Relaxed structures: LaYTa2O8

One point defect at a time was put into LaYTa2O8: O interstitial; Ta interstitial. The perfect cell has 24 atoms. Its lattice was held, and the atoms relaxed.

A neutral O interstitial in LaYTa2O8 (P2), 24-atom cell, relaxed in PBEsol (Quantum ESPRESSO):
25
Lattice="4.5679 0 5.3179 -5.198 5.5532 0.0229 -5.198 -5.5532 0.0229" pbc="T T T"
O -1.487 -0.539 0.739
O -6.717 -0.534 0.791
O -3.994 -2.424 1.289
O -6.833 2.458 1.338
O -1.655 2.465 1.321
O -3.985 3.079 1.361
O -4.153 0.455 1.755
O 1.071 0.461 1.911
Ta -2.925 -3.83 2.621
Y -5.568 -1.31 2.615
Y -0.375 -1.317 2.591
Ta -3.035 1.691 2.612
O -1.691 0.492 3.214
O -6.896 0.475 3.331
O -4.297 2.387 3.937
O 0.965 2.418 3.913
O -1.973 3.134 3.928
O -1.885 -2.453 3.995
O -3.867 -0.42 3.987
O 0.712 -0.577 4.432
O -4.982 -0.872 4.864
La -0.71 1.283 5.216
La -0.699 -4.232 5.331
Ta -3.249 -1.833 5.345
Ta 1.913 -1.75 5.254

A neutral Ta interstitial in LaYTa2O8 (P2), 24-atom cell, spin-polarized, relaxed in PBEsol (Quantum ESPRESSO):
25
Lattice="4.5679 0 5.3179 -5.198 5.5532 0.0229 -5.198 -5.5532 0.0229" pbc="T T T"
La -4.906 1.288 0.041
O -6.47 -0.56 0.862
O -1.511 -0.498 0.962
O -3.908 -2.323 1.349
O -6.713 2.384 1.278
O -3.935 3.203 1.413
O -1.567 2.498 1.463
O -4.004 -5.056 1.681
O -4.069 0.463 2.049
Ta -2.866 -3.758 2.627
Y -5.508 -1.329 2.689
Y -0.307 -1.262 2.668
Ta -2.953 1.795 2.727
O -6.946 0.466 3.328
O -1.806 0.494 3.669
O -1.881 -2.351 3.938
O 0.953 2.495 3.869
O -1.907 3.227 4.01
O -4.306 2.392 4.096
O 0.9 -0.493 4.367
O -4.54 -0.56 4.514
La -0.905 -4.263 5.314
Ta -3.22 -1.769 5.349
Ta 1.975 -1.739 5.325
Ta -3.218 0.838 5.336
